Relaxed structures: SnGe3S2Se2

Films of SnGe3S2Se2 with (11-20) faces were cut to different thicknesses. Each has the bulk's composition, and bare surfaces. Indices refer to the conventional cell of the ordered crystal (R3m). The in-plane lattice was held at the bulk's, and all atoms relaxed.

SnGe3S2Se2 (R3m), relaxed in LDA (CP2K):
{"group": "R3m", "cell": {"a": 3.87, "c": 39.29}, "sites": [["Ge", "3a", 0, 0, 0.0047], ["Ge", "3a", 0, 0, 0.2547], ["Ge", "3a", 0, 0, 0.7481], ["S", "3a", 0, 0, 0.37], ["S", "3a", 0, 0, 0.8765], ["Se", "3a", 0, 0, 0.1172], ["Se", "3a", 0, 0, 0.6238], ["Sn", "3a", 0, 0, 0.5049]]}

The (11-20) surface of SnGe3S2Se2 (R3m), 3.9 Å film, relaxed in PBEsol (our DFT code):
16
Lattice="13.3192 -0.0006 0 -1.1445 6.6659 0 0 0 14.9523" pbc="T T F"
Sn 5.403 6.536 6.36
Ge 2.888 1.691 6.563
Ge 9.238 4.871 6.558
Se 0.689 5.95 6.613
Ge 12.699 3.155 6.654
Se 8.069 2.57 6.819
S 11.618 0.925 6.871
S 4.182 4.296 7.013
S 4.754 0.963 7.939
S 11.046 4.258 8.081
Se 7.497 5.903 8.133
Se 1.262 2.617 8.339
Ge 12.127 6.488 8.298
Ge 9.81 1.538 8.394
Ge 2.315 5.024 8.389
Sn 5.975 3.203 8.592

The (11-20) surface of SnGe3S2Se2 (R3m), 3.9 Å film, relaxed in LDA (CP2K):
16
Lattice="13.2852 0.014 0 -1.1342 6.6061 0 0 0 14.9523" pbc="T T F"
Sn 5.398 6.464 6.367
Ge 9.192 4.856 6.541
Ge 2.884 1.666 6.551
Ge 12.671 3.123 6.643
Se 0.708 5.899 6.635
Se 8.055 2.574 6.814
S 11.585 0.949 6.924
S 4.186 4.26 7.03
S 4.753 0.957 7.922
S 11.018 4.252 8.029
Se 7.488 5.877 8.139
Se 1.276 2.596 8.318
Ge 12.103 6.426 8.309
Ge 9.759 1.553 8.411
Ge 2.317 4.969 8.401
Sn 5.965 3.16 8.585

The (11-20) surface of SnGe3S2Se2 (R3m), 5.9 Å film, relaxed in PBEsol (our DFT code):
24
Lattice="13.3192 -0.0006 0 -1.1445 6.6659 0 0 0 16.9046" pbc="T T F"
Se 8.196 2.724 6.497
Sn 5.232 6.546 6.46
Ge 2.927 1.372 6.617
Se 0.724 5.948 6.572
S 11.664 1.053 6.714
Ge 12.579 3.065 6.674
S 4.274 4.312 6.656
Ge 9.162 4.836 6.727
Ge 0.027 0.029 8.452
S 4.69 0.811 8.452
Ge 9.85 1.759 8.452
Se 1.266 2.493 8.452
Sn 6.033 3.351 8.452
S 10.997 4.174 8.452
Ge 2.521 5 8.452
Se 7.285 5.986 8.452
S 11.664 1.053 10.191
Ge 12.579 3.065 10.231
S 4.274 4.312 10.248
Ge 9.162 4.836 10.177
Ge 2.927 1.372 10.288
Se 0.724 5.948 10.332
Se 8.196 2.724 10.407
Sn 5.232 6.546 10.445

The (11-20) surface of SnGe3S2Se2 (R3m), 5.9 Å film, relaxed in LDA (CP2K):
24
Lattice="13.2852 0.014 0 -1.1342 6.6061 0 0 0 16.9046" pbc="T T F"
Se 8.192 2.71 6.516
Sn 5.223 6.475 6.464
Ge 2.913 1.375 6.628
Se 0.741 5.902 6.587
S 11.646 1.062 6.723
Ge 12.542 3.042 6.671
S 4.276 4.276 6.669
Ge 9.141 4.808 6.721
Ge 0.029 0.004 8.452
S 4.683 0.824 8.452
Ge 9.804 1.748 8.452
Se 1.264 2.483 8.452
Sn 6.025 3.318 8.452
S 10.96 4.173 8.452
Ge 2.5 4.957 8.452
Se 7.277 5.946 8.452
S 11.646 1.062 10.181
Ge 12.542 3.042 10.233
S 4.276 4.276 10.236
Ge 9.141 4.808 10.183
Ge 2.913 1.375 10.277
Se 0.741 5.902 10.318
Se 8.192 2.71 10.388
Sn 5.223 6.475 10.44

The (11-20) surface of SnGe3S2Se2 (R3m), 7.8 Å film, relaxed in PBEsol (our DFT code):
32
Lattice="13.3192 -0.0006 0 -1.1445 6.6659 0 0 0 18.8568" pbc="T T F"
Sn 5.339 6.555 6.36
Se 0.675 5.911 6.538
Ge 2.921 1.557 6.579
Se 8.099 2.599 6.56
Ge 12.604 3.158 6.642
Ge 9.279 4.857 6.569
S 11.605 0.957 6.743
S 4.207 4.254 6.72
S 4.729 0.905 8.102
Se 7.501 5.938 8.106
S 11.034 4.251 8.208
Ge 2.392 4.986 8.231
Ge 12.131 6.565 8.234
Ge 9.8 1.645 8.255
Se 1.238 2.576 8.279
Sn 6.017 3.275 8.359
Sn 5.445 6.608 10.498
S 11.606 0.918 10.649
Ge 2.965 1.653 10.625
Ge 12.703 3.232 10.623
Ge 9.228 4.978 10.602
Se 0.665 5.909 10.578
Se 8.074 2.605 10.751
S 4.157 4.238 10.755
S 4.779 0.921 12.137
S 11.033 4.29 12.114
Ge 12.032 6.491 12.214
Ge 9.851 1.524 12.287
Se 1.247 2.578 12.319
Ge 2.348 4.89 12.278
Se 7.527 5.932 12.296
Sn 5.911 3.222 12.497

The (11-20) surface of SnGe3S2Se2 (R3m), 7.8 Å film, relaxed in LDA (CP2K):
32
Lattice="13.2852 0.014 0 -1.1342 6.6061 0 0 0 18.8568" pbc="T T F"
Sn 5.317 6.499 6.404
Ge 2.92 1.528 6.615
Se 8.105 2.592 6.583
Ge 9.245 4.826 6.603
Se 0.686 5.865 6.576
Ge 12.57 3.135 6.677
S 4.206 4.228 6.743
S 11.585 0.974 6.794
Se 7.486 5.903 8.141
S 4.723 0.907 8.154
S 11.014 4.24 8.232
Ge 9.764 1.636 8.283
Se 1.25 2.557 8.296
Ge 2.385 4.931 8.257
Ge 12.102 6.514 8.262
Sn 6.001 3.248 8.358
Sn 5.434 6.551 10.499
S 11.581 0.937 10.625
Ge 2.952 1.627 10.6
Ge 12.669 3.211 10.595
Ge 9.197 4.939 10.574
Se 0.683 5.86 10.561
Se 8.053 2.6 10.715
S 4.155 4.21 10.703
S 4.773 0.925 12.113
S 11.017 4.277 12.063
Ge 2.353 4.831 12.242
Ge 12.003 6.438 12.18
Ge 9.812 1.523 12.254
Se 1.253 2.562 12.281
Se 7.538 5.895 12.273
Sn 5.884 3.196 12.452

The (11-20) surface of SnGe3S2Se2 (R3m), 9.8 Å film, relaxed in PBEsol (our DFT code):
40
Lattice="13.3192 -0.0006 0 -1.1445 6.6659 0 0 0 20.8091" pbc="T T F"
Sn 5.267 6.55 6.416
Se 8.213 2.629 6.483
Ge 2.907 1.429 6.619
S 4.207 4.29 6.64
Se 0.68 5.903 6.583
Ge 12.558 3.1 6.709
Ge 9.235 4.813 6.675
S 11.655 0.998 6.758
S 4.679 0.842 8.284
Ge 9.82 1.71 8.343
Sn 6.01 3.32 8.347
Ge 2.454 5.012 8.318
Se 7.393 5.942 8.287
Se 1.236 2.521 8.39
S 10.981 4.206 8.406
Ge 12.157 6.65 8.393
S 11.679 1.045 10.405
Ge 2.894 1.495 10.405
Se 8.165 2.711 10.405
Ge 12.616 3.118 10.405
S 4.342 4.321 10.405
Ge 9.213 4.876 10.405
Se 0.731 5.971 10.405
Sn 5.388 6.599 10.405
Se 1.236 2.521 12.419
S 10.981 4.206 12.403
Ge 12.157 6.65 12.416
S 4.679 0.842 12.525
Ge 9.82 1.71 12.466
Sn 6.01 3.32 12.462
Ge 2.454 5.012 12.491
Se 7.393 5.942 12.522
S 11.655 0.998 14.051
Ge 12.558 3.1 14.101
Ge 9.235 4.813 14.134
Ge 2.907 1.429 14.19
S 4.207 4.29 14.169
Se 0.68 5.903 14.226
Se 8.213 2.629 14.326
Sn 5.267 6.55 14.393

The (11-20) surface of SnGe3S2Se2 (R3m), 9.8 Å film, relaxed in LDA (CP2K):
40
Lattice="13.2852 0.014 0 -1.1342 6.6061 0 0 0 20.8091" pbc="T T F"
Sn 5.248 6.488 6.443
Se 8.211 2.625 6.516
Ge 2.898 1.424 6.647
Se 0.695 5.86 6.618
Ge 12.533 3.075 6.732
S 4.212 4.259 6.675
Ge 9.211 4.79 6.696
S 11.638 1.009 6.795
S 4.671 0.857 8.307
Ge 2.437 4.952 8.347
Se 7.381 5.908 8.311
Ge 9.781 1.69 8.367
Se 1.241 2.511 8.411
Sn 6 3.285 8.358
S 10.96 4.2 8.423
Ge 12.129 6.576 8.41
S 11.655 1.055 10.405
Ge 2.891 1.488 10.405
Se 8.153 2.698 10.405
Ge 12.578 3.103 10.405
S 4.338 4.286 10.405
Ge 9.178 4.852 10.405
Se 0.747 5.919 10.405
Sn 5.365 6.538 10.405
Ge 9.781 1.69 12.442
Se 1.241 2.511 12.398
S 10.96 4.2 12.387
Ge 12.129 6.576 12.399
S 4.671 0.857 12.502
Sn 6 3.285 12.452
Ge 2.437 4.952 12.463
Se 7.381 5.908 12.498
S 11.638 1.009 14.014
Ge 12.533 3.075 14.077
S 4.212 4.259 14.134
Ge 9.211 4.79 14.113
Ge 2.898 1.424 14.162
Se 0.695 5.86 14.191
Se 8.211 2.625 14.293
Sn 5.248 6.488 14.366
